Relaxed structures: SrCa5

In SrCa5, one Sr atom in 6 was replaced by Ba, La or Hf. All runs used one cell of 36 atoms, in which the atoms and the lattice relaxed.

SrCa5 (C2/m), relaxed in PBE:
{"group": "C2/m", "cell": {"a": 6.865, "b": 11.922, "c": 6.852, "beta": 109.2}, "sites": [["Ca", "2a", 0, 0, 0], ["Ca", "4g", 0, 0.3296, 0], ["Ca", "4h", 0, 0.1666, 0.5], ["Sr", "2d", 0, 0.5, 0.5]]}

Ba substituting for Sr in SrCa5 (C2/m), 1 in 6, relaxed in PBE:
{"group": "C2/m", "cell": {"a": 20.691, "b": 11.941, "c": 13.715, "beta": 109.64}, "sites": [["Ba", "2d", 0, 0.5, 0.5], ["Ca", "4g", 0, 0.1663, 0], ["Ca", "4h", 0, 0.1648, 0.5], ["Ca", "4i", 0.0002, 0, 0.7506], ["Ca", "4i", 0.1664, 0.5, 0.9158], ["Ca", "4i", 0.1681, 0.5, 0.4162], ["Ca", "8j", 0.0002, 0.3283, 0.7519], ["Ca", "8j", 0.1661, 0.1707, 0.4168], ["Ca", "8j", 0.1664, 0.3336, 0.1659], ["Ca", "8j", 0.1669, 0.1701, 0.9175], ["Ca", "8j", 0.1681, 0.3321, 0.6679], ["Sr", "2b", 0, 0.5, 0], ["Sr", "4i", 0.1663, 0, 0.167], ["Sr", "4i", 0.1666, 0, 0.6675]]}

Ba substituting for Sr in SrCa5 (C2/m), 1 in 6, relaxed in r2SCAN:
{"group": "C2/m", "cell": {"a": 20.896, "b": 12.058, "c": 13.793, "beta": 109.83}, "sites": [["Ba", "2d", 0, 0.5, 0.5], ["Ca", "4g", 0, 0.1663, 0], ["Ca", "4h", 0, 0.1648, 0.5], ["Ca", "4i", 0, 0, 0.7505], ["Ca", "4i", 0.1662, 0.5, 0.9155], ["Ca", "4i", 0.1682, 0.5, 0.4162], ["Ca", "8j", 0.0002, 0.328, 0.752], ["Ca", "8j", 0.166, 0.1713, 0.4167], ["Ca", "8j", 0.1664, 0.3336, 0.1658], ["Ca", "8j", 0.167, 0.1703, 0.9175], ["Ca", "8j", 0.1682, 0.332, 0.6679], ["Sr", "2b", 0, 0.5, 0], ["Sr", "4i", 0.1663, 0, 0.1671], ["Sr", "4i", 0.1664, 0, 0.6673]]}

La substituting for Sr in SrCa5 (C2/m), 1 in 6, relaxed in PBE:
{"group": "C2/m", "cell": {"a": 20.584, "b": 11.875, "c": 13.667, "beta": 109.66}, "sites": [["Ca", "4g", 0, 0.1674, 0], ["Ca", "4h", 0, 0.1711, 0.5], ["Ca", "4i", 0.0008, 0, 0.2506], ["Ca", "4i", 0.1641, 0.5, 0.4182], ["Ca", "4i", 0.1667, 0.5, 0.9179], ["Ca", "8j", 0.0002, 0.3326, 0.2539], ["Ca", "8j", 0.1637, 0.3361, 0.6638], ["Ca", "8j", 0.1662, 0.1706, 0.9159], ["Ca", "8j", 0.1673, 0.3329, 0.1678], ["Ca", "8j", 0.1673, 0.17, 0.4165], ["La", "2d", 0, 0.5, 0.5], ["Sr", "2b", 0, 0.5, 0], ["Sr", "4i", 0.1666, 0, 0.6654], ["Sr", "4i", 0.1675, 0, 0.1666]]}

La substituting for Sr in SrCa5 (C2/m), 1 in 6, relaxed in r2SCAN:
{"group": "C2/m", "cell": {"a": 20.763, "b": 11.973, "c": 13.769, "beta": 109.69}, "sites": [["Ca", "4g", 0, 0.1675, 0], ["Ca", "4h", 0, 0.1708, 0.5], ["Ca", "4i", 0.0008, 0, 0.2504], ["Ca", "4i", 0.1643, 0.5, 0.4183], ["Ca", "4i", 0.1666, 0.5, 0.9174], ["Ca", "8j", 0.0003, 0.3323, 0.2538], ["Ca", "8j", 0.1638, 0.3361, 0.6639], ["Ca", "8j", 0.1663, 0.1708, 0.916], ["Ca", "8j", 0.1672, 0.1706, 0.4165], ["Ca", "8j", 0.1673, 0.333, 0.1677], ["La", "2d", 0, 0.5, 0.5], ["Sr", "2b", 0, 0.5, 0], ["Sr", "4i", 0.1666, 0, 0.6653], ["Sr", "4i", 0.1675, 0, 0.1669]]}

Hf substituting for Sr in SrCa5 (C2/m), 1 in 6, relaxed in PBE:
{"group": "C2/m", "cell": {"a": 20.415, "b": 11.818, "c": 13.567, "beta": 109.77}, "sites": [["Ca", "4g", 0, 0.1686, 0], ["Ca", "4h", 0, 0.1816, 0.5], ["Ca", "4i", 0.0023, 0, 0.2534], ["Ca", "4i", 0.1584, 0.5, 0.421], ["Ca", "4i", 0.1674, 0.5, 0.9214], ["Ca", "8j", 0.0007, 0.3388, 0.2625], ["Ca", "8j", 0.1571, 0.3421, 0.6576], ["Ca", "8j", 0.1649, 0.172, 0.9126], ["Ca", "8j", 0.1684, 0.3325, 0.1709], ["Ca", "8j", 0.1694, 0.1688, 0.4162], ["Hf", "2d", 0, 0.5, 0.5], ["Sr", "2b", 0, 0.5, 0], ["Sr", "4i", 0.1657, 0, 0.6618], ["Sr", "4i", 0.1695, 0, 0.1658]]}

Hf substituting for Sr in SrCa5 (C2/m), 1 in 6, relaxed in r2SCAN:
{"group": "C2/m", "cell": {"a": 20.582, "b": 11.904, "c": 13.67, "beta": 109.77}, "sites": [["Ca", "4g", 0, 0.3189, 0], ["Ca", "4h", 0, 0.3312, 0.5], ["Ca", "4i", 0.0021, 0.5, 0.7532], ["Ca", "4i", 0.1582, 0, 0.9212], ["Ca", "4i", 0.1673, 0, 0.4212], ["Ca", "8j", 0.0008, 0.1615, 0.7628], ["Ca", "8j", 0.1568, 0.1578, 0.1573], ["Ca", "8j", 0.1649, 0.3276, 0.4125], ["Ca", "8j", 0.1685, 0.1676, 0.671], ["Ca", "8j", 0.1694, 0.3309, 0.9163], ["Hf", "2a", 0, 0, 0], ["Sr", "2c", 0, 0, 0.5], ["Sr", "4i", 0.1659, 0.5, 0.1618], ["Sr", "4i", 0.1696, 0.5, 0.666]]}
